Relaxed structures: Ta2Se

In Ta2Se, one Ta atom in 16 (14-fold site) was replaced by Zr or W. All runs used one cell of 24 atoms, in which the atoms and the lattice relaxed.

Zr substituting for Ta (14-fold site) in Ta2Se (P4/nmm), 1 in 16, relaxed in r2SCAN+D3(BJ) (VASP):
{"group": "I4mm", "cell": {"a": 6.748, "c": 19.887}, "sites": [["Se", "2a", 0, 0, 0.1817], ["Se", "2a", 0, 0, 0.683], ["Se", "4b", 0, 0.5, 0.1815], ["Se", "8c", 0.2497, 0.2497, 0.3182], ["Ta", "2a", 0, 0, 0.3784], ["Ta", "2a", 0, 0, 0.539], ["Ta", "2a", 0, 0, 0.8785], ["Ta", "4b", 0, 0.5, 0.0382], ["Ta", "4b", 0, 0.5, 0.379], ["Ta", "8c", 0.2469, 0.2469, 0.622], ["Ta", "8c", 0.2473, 0.2473, 0.4607], ["Zr", "2a", 0, 0, 0.0382]]}

Zr substituting for Ta (14-fold site) in Ta2Se (P4/nmm), 1 in 16, relaxed in rev-vdW-DF2 (VASP):
{"group": "I4mm", "cell": {"a": 6.772, "c": 19.94}, "sites": [["Se", "2a", 0, 0, 0.1823], ["Se", "2a", 0, 0, 0.6835], ["Se", "4b", 0, 0.5, 0.182], ["Se", "8c", 0.2496, 0.2496, 0.3177], ["Ta", "2a", 0, 0, 0.3792], ["Ta", "2a", 0, 0, 0.5385], ["Ta", "2a", 0, 0, 0.879], ["Ta", "4b", 0, 0.5, 0.0378], ["Ta", "4b", 0, 0.5, 0.3798], ["Ta", "8c", 0.2472, 0.2472, 0.6212], ["Ta", "8c", 0.2475, 0.2475, 0.4612], ["Zr", "2a", 0, 0, 0.038]]}

W substituting for Ta (14-fold site) in Ta2Se (P4/nmm), 1 in 16, relaxed in r2SCAN+D3(BJ) (VASP):
{"group": "I4mm", "cell": {"a": 6.724, "c": 19.813}, "sites": [["Se", "2a", 0, 0, 0.1815], ["Se", "2a", 0, 0, 0.6797], ["Se", "4b", 0, 0.5, 0.1809], ["Se", "8c", 0.2498, 0.2498, 0.8191], ["Ta", "2a", 0, 0, 0.3793], ["Ta", "2a", 0, 0, 0.5376], ["Ta", "2a", 0, 0, 0.8804], ["Ta", "4b", 0, 0.5, 0.0386], ["Ta", "4b", 0, 0.5, 0.3799], ["Ta", "8c", 0.2474, 0.2474, 0.1196], ["Ta", "8c", 0.2483, 0.2483, 0.9622], ["W", "2a", 0, 0, 0.0391]]}

W substituting for Ta (14-fold site) in Ta2Se (P4/nmm), 1 in 16, relaxed in rev-vdW-DF2 (VASP):
{"group": "I4mm", "cell": {"a": 6.747, "c": 19.889}, "sites": [["Se", "2a", 0, 0, 0.182], ["Se", "2a", 0, 0, 0.6803], ["Se", "4b", 0, 0.5, 0.1816], ["Se", "8c", 0.2496, 0.2496, 0.8186], ["Ta", "2a", 0, 0, 0.3803], ["Ta", "2a", 0, 0, 0.5373], ["Ta", "2a", 0, 0, 0.8811], ["Ta", "4b", 0, 0.5, 0.0381], ["Ta", "4b", 0, 0.5, 0.3807], ["Ta", "8c", 0.2474, 0.2474, 0.1189], ["Ta", "8c", 0.2483, 0.2483, 0.9625], ["W", "2a", 0, 0, 0.0385]]}
